Crystal record: GaSc2B3Sb6 (P3m1)

This crystal was derived from GaAl2B3N6 (P3m1; itself made from AlN by substitution) by replacing N by Sb, then replacing Al by Sc.

How was it computed?
Our DFT code relaxed the cell in r2SCAN, with our DFT code's soft PAW datasets, plane waves to 500 eV, Gaussian smearing of 0.1 eV. A copy was also relaxed with PBEsol (our DFT code) and the machine-learned potential PET-MAD-S 1.6.

Computing times, on virtual CPUs of a shared Intel Xeon (Granite Rapids) server
Method | k-points | One run
r2SCAN (our DFT code) | 9×9×2 | 4.1 min on 1 CPU
r2SCAN (VASP) | 9×9×2 | not given
PBEsol (our DFT code) | 9×9×2 | 1.9 min on 1 CPU
PET-MAD-S 1.6 | n/a | under 1 s on 1 CPU
One run is the wall time to compute the 12-atom cell from scratch, at fixed geometry with those k-points, plus any analysis of its bands, orbitals and charges, which differs between methods.

The cell's proportions changed by 25% as it relaxed. A machine-learned potential finds that this structure, once disturbed, distorts and gains at least 143 meV per atom. The density of states is a broadened average over interpolated bands, and can be 20% or more from the value at the Fermi level itself.

Where are the atoms?
The crystal is trigonal (P3m1). Its primitive cell in extended XYZ format, in Å:
12
Lattice="3.716 0 0 -1.858 3.2181 0 0 0 23.1279" pbc="T T T"
B 0 2.145 15.473
B 1.858 1.073 3.46
B 0 2.145 0.398
Sb 1.858 1.073 16.296
Sb 0 2.145 21.273
Sb 1.858 1.073 8.328
Sb 0 2.145 13.23
Sb 1.858 1.073 1.163
Sb 0 2.145 4.223
Sc 1.858 1.073 19.263
Sc 1.858 1.073 11.22
Ga 0 2.145 6.864

What is known of its stability?
At 0 K, PET-MAD-S 1.6 finds it unstable, with imaginary vibration at the zone centre (down to 28i cm⁻¹). In r2SCAN it is unstable against its elements.

What does the calculation predict?
Method | Formation energy (eV/atom) | Volume per atom (Å³) | Density of states within 0.4 eV of E_F (states/eV per atom)
r2SCAN | 0.179 | 23.05 | 0.68
PBEsol | 0.210 | 22.29 | 0.68
PET-MAD-S 1.6 | 0.134 | 23.54 | n/a

It has no band gap in r2SCAN, and the states at the Fermi level are mainly Sc d and Sb p.